Computed properties of ZrTiAl6 (P4/nmm)

This crystal was derived from ZrAl3 (I4/mmm) by making a 2 + 2 superlattice of Zr and Ti (001) planes.

Method
The geometry is from r2SCAN (VASP, 450 eV cutoff) under symmetry constraints. Values from the machine-learned potential PET-OMat-S follow a separate relaxation.

Computing times, on virtual CPUs of a shared Intel Xeon server
Method | k-points | One run
r2SCAN (VASP) | 8×8×2 | 4.1 min on 2 CPUs
r2SCAN+rVV10 (VASP) | 8×8×2 | 3.3 min on 6 CPUs
PET-OMat-S | n/a | under 1 s on 1 CPU
One run is the wall time to compute the 16-atom cell from scratch, at fixed geometry with those k-points, plus any analysis of its bands, orbitals and charges, which differs between methods.

The density of states is a broadened average over interpolated bands, and can be 20% or more from the value at the Fermi level itself.

Structure
The crystal is tetragonal, P4/nmm (No. 129, origin choice 1), with a = 3.937 Å, c = 16.906 Å. Its sites are Al 4f (0, 0, 0.2425), 2a (0, 0, 0), 2b (0, 0, 1/2), 2c (1/2, 0, 0.1214), 2c (1/2, 0, 0.3715); Ti 2c (0, 1/2, 0.1277); Zr 2c (0, 1/2, 0.3657).

Properties
Property | Method and value
Formation energy (eV/atom) | r2SCAN gives −0.484, PET-OMat-S gives −0.429
Volume per atom (Å³) | r2SCAN gives 16.38, PET-OMat-S gives 16.62
Bulk modulus (GPa) | PET-OMat-S gives 102
Density of states within 0.4 eV of E_F (states/eV per atom) | r2SCAN gives 0.30
Shear modulus (GPa) | PET-OMat-S gives 74
Debye temperature from elasticity (K) | PET-OMat-S gives 573

It has no band gap in r2SCAN, and the states at the Fermi level are mainly Ti d and Zr d. The force field EAM disagrees on the shear modulus, giving 12 GPa.

Stability
At 0 K, local-orbital LDA in the program CP2K finds no imaginary vibration at the zone centre.